Crystal record: Sc4CN (C2/m)

The starting structure is a calculated one from the Alexandria database (agm005742768).

The geometry is from r2SCAN (our DFT code, 500 eV cutoff) under symmetry constraints. Single-point runs followed with the hybrid HSE06 (our DFT code). Values from PBEsol (our DFT code) and the machine-learned potential MACE-MPA-0 follow a separate relaxation.

Computing times, on virtual CPUs of a shared Intel Xeon server
Method | k-points | One run
r2SCAN (our DFT code) | 11×11×6 | 91 s on 2 CPUs
r2SCAN (VASP) | 11×11×6 | not given
PBEsol (our DFT code) | 11×11×6 | 97 s on 1 CPU
TM (VASP) | 11×11×6 | not given
r2SCAN+D3(BJ) (our DFT code) | 11×11×6 | 1.8 min on 1 CPU
HSE06 (our DFT code) | 10×10×6 | 2 min on 6 CPUs
MACE-MPA-0 | n/a | under 1 s on 1 CPU
One run is the wall time to compute the 6-atom cell from scratch, at fixed geometry with those k-points, plus any analysis of its bands, orbitals and charges, which differs between methods.

The formation energy's elemental references include diamond-cubic C. HSE06 tends to make a metal's bands too wide and its moments too large, so a GGA is often nearer to measurement. The density of states is a broadened average over interpolated bands, and can be 20% or more from the value at the Fermi level itself.

Formation energy (eV/atom): r2SCAN gives −1.061, PBEsol gives −0.966, MACE-MPA-0 gives −0.911
Volume per atom (Å³): r2SCAN gives 16.73, PBEsol gives 16.28, MACE-MPA-0 gives 16.70
Bulk modulus (GPa): PBEsol gives 97, MACE-MPA-0 gives 95
Density of states at E_F (states/eV per atom): r2SCAN gives 0.49, HSE06 gives 0.38, PBEsol gives 0.63
Shear modulus (GPa): PBEsol gives 59, MACE-MPA-0 gives 61
Debye temperature from elasticity (K): PBEsol gives 535, MACE-MPA-0 gives 545
Highest phonon at Γ (cm⁻¹): PBEsol gives 570, MACE-MPA-0 gives 504

It has no band gap in r2SCAN, and the states at the Fermi level are mainly Sc d. It has none in HSE06 either.

At 0 K, PBEsol finds no imaginary vibration at the zone centre.

The crystal is monoclinic (C2/m). Its primitive cell in POSCAR format:
Sc4CN
1.0
5.4491 -1.638 0.679
5.4491 1.638 0.679
-1.6574 0 5.4166
C N Sc
1 1 4
Direct
0 0 0
0.5 0.5 0.5
0.1125 0.1125 0.3726
0.8875 0.8875 0.6274
0.3853 0.3853 0.1303
0.6147 0.6147 0.8697